Relaxed structures: LiHSe

In LiHSe, every Li atom was replaced by Na, K, Cu or Ag. Each began in the structure of LiHSe, and the atoms and the lattice relaxed within its symmetry.

LiHSe (Cc), relaxed in PBEsol (VASP):
{"group": "Cc", "cell": {"a": 5.761, "b": 5.739, "c": 6.365, "beta": 95.0}, "sites": [["H", "4a", 0.0586, 0.4372, 0.69], ["Li", "4a", 0.003, 0.0257, 0.0037], ["Se", "4a", 0.2412, 0.2605, 0.753]]}

LiHSe (Cc), relaxed in WC (GPAW):
{"group": "Cc", "cell": {"a": 5.781, "b": 5.743, "c": 6.414, "beta": 95.18}, "sites": [["H", "4a", 0.0591, 0.4375, 0.6897], ["Li", "4a", 0.0029, 0.0267, 0.0039], ["Se", "4a", 0.2408, 0.2607, 0.753]]}

LiHSe (Cc), relaxed in r2SCAN (VASP):
{"group": "Cc", "cell": {"a": 5.866, "b": 5.858, "c": 6.342, "beta": 94.18}, "sites": [["H", "4a", 0.063, 0.4326, 0.6965], ["Li", "4a", 0.0002, 0.023, 0.0001], ["Se", "4a", 0.2395, 0.2596, 0.75]]}

LiHSe (Cc), relaxed in optB88-vdW (SIESTA):
{"group": "Cc", "cell": {"a": 5.885, "b": 5.824, "c": 6.486, "beta": 94.69}, "sites": [["H", "4a", 0.0603, 0.44, 0.6944], ["Li", "4a", 0.0032, 0.0254, 0.0016], ["Se", "4a", 0.2392, 0.2622, 0.7506]]}

NaHSe (Cc), relaxed in r2SCAN (VASP) (doubtful: it relaxed to a cell whose proportions differ from the given one's by over 8%):
{"group": "Cc", "cell": {"a": 6.167, "b": 6.433, "c": 7.525, "beta": 94.18}, "sites": [["H", "4a", 0.0645, 0.4116, 0.7074], ["Na", "4a", 0.4991, 0.4785, 0.4951], ["Se", "4a", 0.2393, 0.2584, 0.7441]]}

CuHSe (Ama2), relaxed in r2SCAN (VASP):
{"group": "Ama2", "cell": {"a": 5.285, "b": 6.081, "c": 5.72}, "sites": [["Cu", "4a", 0, 0, 0.0325], ["H", "4b", 0.25, 0.0614, 0.5387], ["Se", "4b", 0.25, 0.2224, 0.7316]]}

CuHSe (Ama2), relaxed in optB88-vdW (SIESTA):
{"group": "Ama2", "cell": {"a": 5.322, "b": 6.358, "c": 5.483}, "sites": [["Cu", "4a", 0, 0, 0.0618], ["H", "4b", 0.25, 0.0756, 0.5074], ["Se", "4b", 0.25, 0.2125, 0.7336]]}

AgHSe (Cc), relaxed in WC (GPAW):
{"group": "Cc", "cell": {"a": 5.402, "b": 6.865, "c": 5.929, "beta": 90.47}, "sites": [["Ag", "4a", 0.0713, 0.0017, 0.0202], ["H", "4a", 0.498, 0.1003, 0.2639], ["Se", "4a", 0.2335, 0.2835, 0.7693]]}

AgHSe (Cc), relaxed in r2SCAN (VASP) (doubtful: it relaxed to a cell whose proportions differ from the given one's by over 8%):
{"group": "Cc", "cell": {"a": 5.936, "b": 6.703, "c": 6.034, "beta": 90.05}, "sites": [["Ag", "4a", 0.039, 0.0002, 0.9824], ["H", "4a", 0.0352, 0.4161, 0.7318], ["Se", "4a", 0.2286, 0.2786, 0.7323]]}

AgHSe (Cc), relaxed in optB88-vdW (SIESTA):
{"group": "Cc", "cell": {"a": 5.49, "b": 7.047, "c": 5.994, "beta": 90.51}, "sites": [["Ag", "4a", 0.0833, 0.0017, 0.9847], ["H", "4a", 0.4906, 0.1032, 0.2281], ["Se", "4a", 0.229, 0.2888, 0.7337]]}
